Monoclinic Ag2PbGeS2Se2 from first principles

Ag2PbGeS2Se2 was modelled from Li2PbSnS2Se2 (C2) by replacing Li by Ag, then replacing Sn by Ge.

Method
PBEsol: plane-wave DFT (our DFT code), gave the structure
HSE06: hybrid DFT (our DFT code), relaxed for itself
PET-MAD-S 1.6: machine-learned potential, relaxed for itself
r2SCAN: meta-GGA DFT (our DFT code), relaxed for itself

Computing times, on virtual CPUs of a shared AMD EPYC server
Method | k-points | One run
PBEsol (our DFT code) | 5×5×5 | 72 s on 1 CPU
r2SCAN (our DFT code) | 5×5×5 | 98 s on 1 CPU
MGGAC (VASP) | 5×5×5 | not given
PBEsol0 (VASP) | 3×3×3 | not given
HSE06 (our DFT code) | 3×3×3 | 2.5 min on 1 CPU
PET-MAD-S 1.6 | n/a | under 1 s on 1 CPU
One run is the wall time to compute the 8-atom cell from scratch, at fixed geometry with those k-points, plus any analysis of its bands, orbitals and charges, which differs between methods. Semilocal runs correct the energies, forces and stresses of HSE06 (our DFT code) for a coarse k-mesh, and a single run's time leaves them out.

Spin-orbit coupling is left out of the properties listed below, though the crystal holds Pb. The formation energy's elemental references include the S8 molecule. The HSE06 k-mesh is coarse, which can put its gap about 0.1 eV off.

Structure
The crystal is monoclinic, C2 (No. 5), with a = 10.455 Å, b = 6.799 Å, c = 6.751 Å, β = 128.8°. Its sites are Ag 4c (0.1822, 0.960, 0.205); S 4c (0.1447, 0.218, 0.426); Se 4c (0.3260, 0.321, 0.151); Ge 2b (0, 0.037, 1/2); Pb 2a (0, 0.480, 0). Ge has 2 S at 2.24 and 2 Se at 2.38 Å; Pb has 2 S at 2.88 and 2 Se at 3.08 Å.

Stability
At 0 K, PBEsol finds no imaginary vibration at the zone centre.

Properties
Property | PBEsol | HSE06 | PET-MAD-S 1.6 | r2SCAN
Band gap (eV) | 0.65 | 2.09 | n/a | 1.13
Formation energy (eV/atom) | −0.281 | −0.369 | −0.387 | −0.383
Volume per atom (Å³) | 23.37 | 25.22 | 24.55 | 24.60
Mean static permittivity | n/a | n/a | n/a | 25.4
Bulk modulus (GPa) | 41 | n/a | 34 | 36
Harmonic-mean electron mass (m_e) | 0.442 | 0.608 | n/a | 0.506
Harmonic-mean hole mass (m_e) | 0.58 | 0.66 | n/a | 0.58
Mean electronic permittivity | n/a | n/a | n/a | 8.35
Shear modulus (GPa) | 13 | n/a | 12 | 13

In PBEsol the gap is indirect; the valence edge is mainly S p, Se p and Ag d.